Relaxed structures: Ga2AlN3

In Ga2AlN3, one Ga atom in 16 (site 3 of 4) was replaced by Ti or Sn. All runs used one cell of 48 atoms, in which the atoms and the lattice relaxed.

Ti substituting for Ga (site 3 of 4) in Ga2AlN3 (P3m1), 1 in 16, spin-polarized, relaxed in LDA:
{"group": "P3m1", "cell": {"a": 6.276, "c": 15.259}, "sites": [["Al", "1b", "1/3", "2/3", 0.3336], ["Al", "1b", "1/3", "2/3", 0.6644], ["Al", "3d", 0.3331, 0.1666, 0.3338], ["Al", "3d", 0.3357, 0.1679, 0.6634], ["Ga", "1a", 0, 0, 0.169], ["Ga", "1a", 0, 0, 0.5], ["Ga", "1b", "1/3", "2/3", 0.0005], ["Ga", "3d", 0.0003, 0.5002, 0.8315], ["Ga", "3d", 0.0005, 0.5003, 0.4993], ["Ga", "3d", 0.3332, 0.1666, 0.0003], ["Ga", "3d", 0.5001, 0.0001, 0.1693], ["N", "1a", 0, 0, 0.2966], ["N", "1a", 0, 0, 0.6283], ["N", "1a", 0, 0, 0.9575], ["N", "1b", "1/3", "2/3", 0.1274], ["N", "1b", "1/3", "2/3", 0.4569], ["N", "1b", "1/3", "2/3", 0.7881], ["N", "3d", 0, 0.5, 0.9582], ["N", "3d", 0.0008, 0.5004, 0.6266], ["N", "3d", 0.333, 0.1665, 0.4574], ["N", "3d", 0.3335, 0.1668, 0.1273], ["N", "3d", 0.3394, 0.1697, 0.7866], ["N", "3d", 0.5, 0.0001, 0.2967], ["Ti", "1a", 0, 0, 0.8266]]}

Sn substituting for Ga (site 3 of 4) in Ga2AlN3 (P3m1), 1 in 16, relaxed in LDA:
{"group": "P3m1", "cell": {"a": 6.296, "c": 15.374}, "sites": [["Al", "1b", "1/3", "2/3", 0.3338], ["Al", "1b", "1/3", "2/3", 0.6624], ["Al", "3d", 0.3328, 0.1664, 0.3338], ["Al", "3d", 0.3376, 0.1688, 0.6602], ["Ga", "1a", 0, 0, 0.1695], ["Ga", "1a", 0, 0, 0.4989], ["Ga", "1b", "1/3", "2/3", 0.0008], ["Ga", "3d", 0.0008, 0.5004, 0.171], ["Ga", "3d", 0.0011, 0.5005, 0.4976], ["Ga", "3d", 0.0012, 0.5006, 0.831], ["Ga", "3d", 0.3388, 0.1694, 0.0039], ["N", "1a", 0, 0, 0.2965], ["N", "1a", 0, 0, 0.6269], ["N", "1a", 0, 0, 0.9693], ["N", "1b", "1/3", "2/3", 0.1275], ["N", "1b", "1/3", "2/3", 0.4559], ["N", "1b", "1/3", "2/3", 0.7866], ["N", "3d", 0.0003, 0.5001, 0.2974], ["N", "3d", 0.0018, 0.5009, 0.6242], ["N", "3d", 0.3328, 0.1664, 0.4567], ["N", "3d", 0.3355, 0.1677, 0.1295], ["N", "3d", 0.3511, 0.1755, 0.7831], ["N", "3d", 0.5003, 0.0006, 0.9578], ["Sn", "1a", 0, 0, 0.8329]]}
